Relaxed structures: MgLa2Zn4Si3

In MgLa2Zn4Si3, one Zn atom in 12 (site 1 of 3) was replaced by Li or Al. All runs used one cell of 30 atoms, in which the atoms and the lattice relaxed.

MgLa2Zn4Si3 (C222), relaxed in r2SCAN:
{"group": "C222", "cell": {"a": 5.998, "b": 6.012, "c": 10.656}, "sites": [["La", "4k", 0.25, 0.25, 0.2597], ["Mg", "2a", 0, 0, 0], ["Si", "2b", 0, 0.5, 0], ["Si", "4k", 0.25, 0.25, 0.6312], ["Zn", "2c", 0, 0.5, 0.5], ["Zn", "2d", 0, 0, 0.5], ["Zn", "4k", 0.25, 0.25, 0.859]]}

MgLa2Zn4Si3 (C222), relaxed in PBEsol:
{"group": "C222", "cell": {"a": 5.922, "b": 5.93, "c": 10.627}, "sites": [["La", "4k", 0.25, 0.25, 0.2605], ["Mg", "2a", 0, 0, 0], ["Si", "2b", 0, 0.5, 0], ["Si", "4k", 0.25, 0.25, 0.632], ["Zn", "2c", 0, 0.5, 0.5], ["Zn", "2d", 0, 0, 0.5], ["Zn", "4k", 0.25, 0.25, 0.8582]]}

MgLa2Zn4Si3 (C222), relaxed in r2SCAN+SOC:
{"group": "C222", "cell": {"a": 5.993, "b": 6.007, "c": 10.666}, "sites": [["La", "4k", 0.25, 0.25, 0.2597], ["Mg", "2a", 0, 0, 0], ["Si", "2b", 0, 0.5, 0], ["Si", "4k", 0.25, 0.25, 0.6312], ["Zn", "2c", 0, 0.5, 0.5], ["Zn", "2d", 0, 0, 0.5], ["Zn", "4k", 0.25, 0.25, 0.8588]]}

MgLa2Zn4Si3 (C222), relaxed in HSE06:
{"group": "C222", "cell": {"a": 5.989, "b": 5.997, "c": 10.801}, "sites": [["La", "4k", 0.25, 0.25, 0.2587], ["Mg", "2a", 0, 0, 0], ["Si", "2b", 0, 0.5, 0], ["Si", "4k", 0.25, 0.25, 0.6335], ["Zn", "2c", 0, 0.5, 0.5], ["Zn", "2d", 0, 0, 0.5], ["Zn", "4k", 0.25, 0.25, 0.8591]]}

Li substituting for Zn (site 1 of 3) in MgLa2Zn4Si3 (C222), 1 in 12, relaxed in r2SCAN:
{"group": "C222", "cell": {"a": 5.996, "b": 18.012, "c": 10.689}, "sites": [["La", "4k", 0.25, 0.25, 0.7398], ["La", "8l", 0.2489, 0.4165, 0.26], ["Li", "2c", 0, 0.5, 0.5], ["Mg", "2a", 0, 0, 0], ["Mg", "4g", 0, 0.3329, 0], ["Si", "2b", 0, 0.5, 0], ["Si", "4g", 0, 0.1671, 0], ["Si", "4k", 0.25, 0.25, 0.3702], ["Si", "8l", 0.247, 0.0834, 0.6328], ["Zn", "2d", 0, 0, 0.5], ["Zn", "4h", 0, 0.1666, 0.5], ["Zn", "4h", 0, 0.3367, 0.5], ["Zn", "4k", 0.25, 0.25, 0.1423], ["Zn", "8l", 0.2484, 0.0839, 0.8592]]}

Li substituting for Zn (site 1 of 3) in MgLa2Zn4Si3 (C222), 1 in 12, relaxed in PBEsol:
{"group": "C222", "cell": {"a": 5.93, "b": 17.804, "c": 10.611}, "sites": [["La", "4k", 0.25, 0.25, 0.739], ["La", "8l", 0.2492, 0.4164, 0.2605], ["Li", "2c", 0, 0.5, 0.5], ["Mg", "2a", 0, 0, 0], ["Mg", "4g", 0, 0.3328, 0], ["Si", "2b", 0, 0.5, 0], ["Si", "4g", 0, 0.167, 0], ["Si", "4k", 0.25, 0.25, 0.3701], ["Si", "8l", 0.2479, 0.083, 0.6328], ["Zn", "2d", 0, 0, 0.5], ["Zn", "4h", 0, 0.1664, 0.5], ["Zn", "4h", 0, 0.3366, 0.5], ["Zn", "4k", 0.25, 0.25, 0.143], ["Zn", "8l", 0.2487, 0.0838, 0.8586]]}

Li substituting for Zn (site 1 of 3) in MgLa2Zn4Si3 (C222), 1 in 12, relaxed in r2SCAN+SOC:
{"group": "C222", "cell": {"a": 5.996, "b": 18.01, "c": 10.685}, "sites": [["La", "4k", 0.25, 0.25, 0.7397], ["La", "8l", 0.2489, 0.4165, 0.2602], ["Li", "2c", 0, 0.5, 0.5], ["Mg", "2a", 0, 0, 0], ["Mg", "4g", 0, 0.3328, 0], ["Si", "2b", 0, 0.5, 0], ["Si", "4g", 0, 0.1671, 0], ["Si", "4k", 0.25, 0.25, 0.3702], ["Si", "8l", 0.247, 0.0834, 0.6328], ["Zn", "2d", 0, 0, 0.5], ["Zn", "4h", 0, 0.1666, 0.5], ["Zn", "4h", 0, 0.3367, 0.5], ["Zn", "4k", 0.25, 0.25, 0.1424], ["Zn", "8l", 0.2485, 0.0839, 0.8593]]}

Li substituting for Zn (site 1 of 3) in MgLa2Zn4Si3 (C222), 1 in 12, relaxed in HSE06:
{"group": "C222", "cell": {"a": 5.996, "b": 17.99, "c": 10.796}, "sites": [["La", "4k", 0.25, 0.25, 0.7407], ["La", "8l", 0.2493, 0.4166, 0.2597], ["Li", "2c", 0, 0.5, 0.5], ["Mg", "2a", 0, 0, 0], ["Mg", "4g", 0, 0.3331, 0], ["Si", "2b", 0, 0.5, 0], ["Si", "4g", 0, 0.167, 0], ["Si", "4k", 0.25, 0.25, 0.368], ["Si", "8l", 0.2484, 0.0831, 0.634], ["Zn", "2d", 0, 0, 0.5], ["Zn", "4h", 0, 0.1666, 0.5], ["Zn", "4h", 0, 0.3363, 0.5], ["Zn", "4k", 0.25, 0.25, 0.1419], ["Zn", "8l", 0.2485, 0.0839, 0.8589]]}

Al substituting for Zn (site 1 of 3) in MgLa2Zn4Si3 (C222), 1 in 12, relaxed in r2SCAN:
{"group": "C222", "cell": {"a": 5.981, "b": 17.988, "c": 10.75}, "sites": [["Al", "2c", 0, 0.5, 0.5], ["La", "4k", 0.25, 0.25, 0.74], ["La", "8l", 0.2498, 0.0835, 0.2572], ["Mg", "2a", 0, 0, 0], ["Mg", "4g", 0, 0.3324, 0], ["Si", "2b", 0, 0.5, 0], ["Si", "4g", 0, 0.1669, 0], ["Si", "4k", 0.25, 0.25, 0.3688], ["Si", "8l", 0.2499, 0.083, 0.6331], ["Zn", "2d", 0, 0, 0.5], ["Zn", "4h", 0, 0.1662, 0.5], ["Zn", "4h", 0, 0.334, 0.5], ["Zn", "4k", 0.25, 0.25, 0.142], ["Zn", "8l", 0.2493, 0.4163, 0.86]]}

Al substituting for Zn (site 1 of 3) in MgLa2Zn4Si3 (C222), 1 in 12, relaxed in PBEsol:
{"group": "C222", "cell": {"a": 5.907, "b": 17.745, "c": 10.725}, "sites": [["Al", "2c", 0, 0.5, 0.5], ["La", "4k", 0.25, 0.25, 0.7395], ["La", "8l", 0.2498, 0.4166, 0.2582], ["Mg", "2a", 0, 0, 0], ["Mg", "4g", 0, 0.3325, 0], ["Si", "2b", 0, 0.5, 0], ["Si", "4g", 0, 0.1669, 0], ["Si", "4k", 0.25, 0.25, 0.3678], ["Si", "8l", 0.2489, 0.0834, 0.6346], ["Zn", "2d", 0, 0, 0.5], ["Zn", "4h", 0, 0.1663, 0.5], ["Zn", "4h", 0, 0.3339, 0.5], ["Zn", "4k", 0.25, 0.25, 0.1427], ["Zn", "8l", 0.2496, 0.4163, 0.8595]]}

Al substituting for Zn (site 1 of 3) in MgLa2Zn4Si3 (C222), 1 in 12, relaxed in r2SCAN+SOC:
{"group": "C222", "cell": {"a": 5.981, "b": 17.99, "c": 10.743}, "sites": [["Al", "2c", 0, 0.5, 0.5], ["La", "4k", 0.25, 0.25, 0.74], ["La", "8l", 0.2498, 0.0835, 0.2571], ["Mg", "2a", 0, 0, 0], ["Mg", "4g", 0, 0.3324, 0], ["Si", "2b", 0, 0.5, 0], ["Si", "4g", 0, 0.1669, 0], ["Si", "4k", 0.25, 0.25, 0.369], ["Si", "8l", 0.2499, 0.083, 0.633], ["Zn", "2d", 0, 0, 0.5], ["Zn", "4h", 0, 0.1662, 0.5], ["Zn", "4h", 0, 0.334, 0.5], ["Zn", "4k", 0.25, 0.25, 0.142], ["Zn", "8l", 0.2492, 0.4163, 0.86]]}

Al substituting for Zn (site 1 of 3) in MgLa2Zn4Si3 (C222), 1 in 12, relaxed in HSE06:
{"group": "C222", "cell": {"a": 5.973, "b": 17.948, "c": 10.88}, "sites": [["Al", "2c", 0, 0.5, 0.5], ["La", "4k", 0.25, 0.25, 0.741], ["La", "8l", 0.2495, 0.0835, 0.257], ["Mg", "2a", 0, 0, 0], ["Mg", "4g", 0, 0.3327, 0], ["Si", "2b", 0, 0.5, 0], ["Si", "4g", 0, 0.1668, 0], ["Si", "4k", 0.25, 0.25, 0.3662], ["Si", "8l", 0.2484, 0.4173, 0.6346], ["Zn", "2d", 0, 0, 0.5], ["Zn", "4h", 0, 0.1661, 0.5], ["Zn", "4h", 0, 0.3334, 0.5], ["Zn", "4k", 0.25, 0.25, 0.1414], ["Zn", "8l", 0.2491, 0.4165, 0.8598]]}
